Relaxed structures: Ag2CuSn

Biaxial strain was applied to Ag2CuSn in the (001) plane. Positive strain is tensile. Indices refer to the conventional cell of the ordered crystal (P21/m). The atoms and the rest of the lattice relaxed, so that the only stress is the imposed one.

Ag2CuSn (P21/m), -2.4% biaxial strain in the (001) plane, relaxed in PBE (VASP):
{"group": "P2_1/m", "cell": {"a": 4.847, "b": 4.549, "c": 6.45, "beta": 90.18}, "sites": [["Ag", "2e", 0.1902, 0.25, 0.0006], ["Ag", "2e", 0.3116, 0.75, 0.2685], ["Cu", "2e", 0.1633, 0.25, 0.5012], ["Sn", "2e", 0.3057, 0.75, 0.7282]]}

Ag2CuSn (P21/m), -1.2% biaxial strain in the (001) plane, relaxed in PBE (VASP):
{"group": "P2_1/m", "cell": {"a": 4.907, "b": 4.604, "c": 6.312, "beta": 90.13}, "sites": [["Ag", "2e", 0.1855, 0.25, 0.9999], ["Ag", "2e", 0.3142, 0.75, 0.2658], ["Cu", "2e", 0.1597, 0.25, 0.5022], ["Sn", "2e", 0.3097, 0.75, 0.7295]]}

Ag2CuSn (P21/m), +1.2% biaxial strain in the (001) plane, relaxed in PBE (VASP):
{"group": "P2_1/m", "cell": {"a": 5.026, "b": 4.716, "c": 6.058, "beta": 90.24}, "sites": [["Ag", "2e", 0.1778, 0.75, 0.0014], ["Ag", "2e", 0.3165, 0.25, 0.7421], ["Cu", "2e", 0.1548, 0.75, 0.4986], ["Sn", "2e", 0.3178, 0.25, 0.2693]]}

Ag2CuSn (P21/m), +2.4% biaxial strain in the (001) plane, relaxed in PBE (VASP):
{"group": "P2_1/m", "cell": {"a": 5.086, "b": 4.772, "c": 5.961, "beta": 90.44}, "sites": [["Ag", "2e", 0.1757, 0.75, 0.0021], ["Ag", "2e", 0.316, 0.25, 0.7456], ["Cu", "2e", 0.1534, 0.75, 0.4997], ["Sn", "2e", 0.3216, 0.25, 0.2689]]}

Ag2CuSn (P21/m), +2.4% biaxial strain in the (001) plane, other dimensions held, relaxed in PBE (VASP):
{"group": "P2_1/m", "cell": {"a": 5.086, "b": 4.772, "c": 6.186, "beta": 90.06}, "sites": [["Ag", "2e", 0.1778, 0.75, 0.0011], ["Ag", "2e", 0.3162, 0.25, 0.7403], ["Cu", "2e", 0.1525, 0.75, 0.4975], ["Sn", "2e", 0.3165, 0.25, 0.2698]]}
